Computed properties of NaAlNH (P63mc)

NaAlNH was modelled from NaAlPH (P63mc) by replacing P by N.

Method
Our DFT code relaxed the cell in HSE06, with our DFT code's soft PAW datasets, plane waves to 420 eV, Gaussian smearing of 0.02 eV. That geometry also served for RPA@r2SCAN (VASP). A copy was also relaxed with r2SCAN (our DFT code) and the machine-learned potential PET-OMat-S.

Computing times, on virtual CPUs of a shared Intel Xeon server
Method | k-points | One run
HSE06 (our DFT code) | 7×7×2 | 97 s on 1 CPU
r2SCAN (our DFT code) | 7×7×2 | 30 s on 1 CPU
r2SCAN+D3(BJ) (GPAW) | 7×7×2 | not given
MN15-L (VASP) | 7×7×2 | not given
CAM-B3LYP (our DFT code) | 5×5×2 | 1.7 min on 1 CPU
RPA@r2SCAN (VASP) | n/a | not given
PET-OMat-S | n/a | under 1 s on 1 CPU
One run is the wall time to compute the 8-atom cell from scratch, at fixed geometry with those k-points, plus any analysis of its bands, orbitals and charges, which differs between methods. Semilocal runs correct the energies, forces and stresses of CAM-B3LYP (our DFT code) for a coarse k-mesh, and a single run's time leaves them out. The RPA's time for a cell covers about twenty starts of its program, on the primitive cell and several k-meshes, which count as one run.

The cell's proportions changed by 23% as it relaxed. The RPA's numerical error is about 5 meV per atom in a crystal with a clear gap and 15 in one without, or at times three times that, so it doesn't resolve smaller differences.

Properties
Property | Method and value
Band gap (eV) | HSE06 gives 4.56, r2SCAN gives 3.96
Formation energy (eV/atom) | HSE06 gives −0.720, r2SCAN gives −0.823, RPA@r2SCAN gives −0.825, PET-OMat-S gives −0.711
Volume per atom (Å³) | HSE06 gives 11.29, r2SCAN gives 11.27, PET-OMat-S gives 11.59
Bulk modulus (GPa) | PET-OMat-S gives 79
Harmonic-mean electron mass (m_e) | r2SCAN gives 0.339
Harmonic-mean hole mass (m_e) | r2SCAN gives 1.33

In HSE06 the gap is indirect. CAM-B3LYP typically makes a semiconductor's gap 2.5 eV too wide. The hybrid CAM-B3LYP in our DFT code disagrees on the band gap, giving 7.78 eV.

Stability
At 0 K, HSE06 finds no imaginary vibration at the zone centre.

Structure
The crystal is hexagonal, P63mc (No. 186), with a = 3.123 Å, c = 10.693 Å. Its sites are H 2a (0, 0, 0.0944); Na 2b (2/3, 1/3, 0.4776); Al 2a (0, 0, 0.2547); N 2b (1/3, 2/3, 0.3039). Na has 3 H at 2.19 Å; Al has 1 H at 1.71 and 3 N at 1.88 Å.